Fe7Co (Pmmm)

The starting structure is that of Fe (Fm-3m), with 1/8 of the Fe replaced by Co in one ordered arrangement.

PBE: plane-wave DFT (VASP), gave the structure
PET-OMat-S: machine-learned potential, relaxed for itself

Computing times, on virtual CPUs of a shared server
Method | k-points | One run
PBE (VASP) | 16×10×4 | 4.8 min on 8 CPUs
PET-OMat-S | n/a | under 1 s on 1 CPU
One run is the wall time to compute the 8-atom cell from scratch, at fixed geometry with those k-points, plus any analysis of its bands, orbitals and charges, which differs between methods.

Bulk Fe7Co was computed with one antiparallel order, which can lower its symmetry. At its relaxed geometry under PBE, the parallel order ends about 50 meV per magnetic atom higher, and no other order was tried.

The crystal is orthorhombic (Pmmm). Its primitive cell in fractional coordinates:
a, b, c = 2.437, 3.626, 9.757 Å; α, β, γ = 90°, 90°, 90°
Fe 0 0 0.6248
Fe 0.5 0.5 0.7529
Fe 0 0 0.8758
Fe 0.5 0.5 0
Fe 0 0 0.1242
Fe 0.5 0.5 0.2471
Fe 0 0 0.3752
Co 0.5 0.5 0.5

At 0 K, PET-OMat-S finds no imaginary vibration in a supercell of 64 atoms. In PBE it is unstable against its elements.

Property | Method and value
Formation energy (eV/atom) | PET-OMat-S gives 0.093
Volume per atom (Å³) | PET-OMat-S gives 10.63
Bulk modulus (GPa) | PET-OMat-S gives 36

The force field EAM disagrees on the volume per atom, giving 11.75 Å³.